Cubic ScAgCuIn from first principles

The starting structure is a calculated one from the Open Quantum Materials Database.

r2SCAN: meta-GGA DFT (our DFT code), gave the structure
PBEsol: plane-wave DFT (our DFT code), relaxed for itself

Computing times, on virtual CPUs of a shared AMD EPYC server
Method | k-points | One run
r2SCAN (our DFT code) | 9×9×9 | 22 s on 1 CPU
PBEsol (our DFT code) | 9×9×9 | 14 s on 1 CPU
OFR2 (VASP) | 9×9×9 | not given
SCAN (VASP) | 9×9×9 | not given
HSE06 (our DFT code) | 7×7×7 | 48 s on 2 CPUs
HISS+SOC (our DFT code) | 7×7×7 | 2.3 min on 8 CPUs
RPA@r2SCAN (VASP) | n/a | not given
One run is the wall time to compute the 4-atom cell from scratch, at fixed geometry with those k-points, plus any analysis of its bands, orbitals and charges, which differs between methods. The RPA's time for a cell covers about twenty starts of its program, on the primitive cell and several k-meshes, which count as one run.

The plasma energy is the unscreened one, from the bands' slopes on the Fermi surface, which was sampled on a fine grid of its own, and not on the k-mesh. It is not the plasmon's energy, which is shifted by transitions between bands. Among metals that have been measured, Drude fits to optical data mostly come within 10% of such values for simple and noble metals. They are up to about 40% lower for transition metals and their compounds, and lower still for strongly correlated ones. The resistivity is only the part that phonons cause in a perfect, ordered crystal, by the Boltzmann equation with harmonic phonons and no thermal expansion. ABINIT's is scaled to our DFT code's PBEsol plasma energy. In tests, half of 74 compounds measured 1.1 to 2 times r2SCAN's value, or 1.2 to 2.1 times PBEsol's, in part from their defects. A quarter measured more, carbides often several times as much, and a few about a third less than was computed.

Property | r2SCAN | PBEsol
Formation energy (eV/atom) | −0.324 | −0.327
Volume per atom (Å³) | 17.69 | 17.27
Resistivity from phonons at 300 K (mean over directions), in μΩ cm | 17.6 | 17.7
Drude plasma energy (mean over directions), in eV | 4.82 | 4.78

It has no band gap in r2SCAN, and the states at the Fermi level are mainly Sc d and In p. It has none in HSE06 or HISS+SOC either.

At 0 K, r2SCAN finds no imaginary vibration in a supercell of 256 atoms. The RPA's numerical error is about 5 meV per atom in a crystal with a clear gap and 15 in one without, or at times three times that, so it doesn't resolve smaller differences. In RPA@r2SCAN (VASP), at the r2SCAN geometry, this crystal's formation energy from the elements is −0.310 eV/atom.

data_ScAgCuIn
_symmetry_space_group_name_H-M 'F-43m'
_symmetry_Int_Tables_number 216
_cell_length_a 6.566
_cell_length_b 6.566
_cell_length_c 6.566
_cell_angle_alpha 90
_cell_angle_beta 90
_cell_angle_gamma 90
loop_
_atom_site_label
_atom_site_fract_x
_atom_site_fract_y
_atom_site_fract_z
Sc1 0 0 0
Cu1 0.25 0.25 0.25
Ag1 0.25 0.25 0.75
In1 0 0 0.5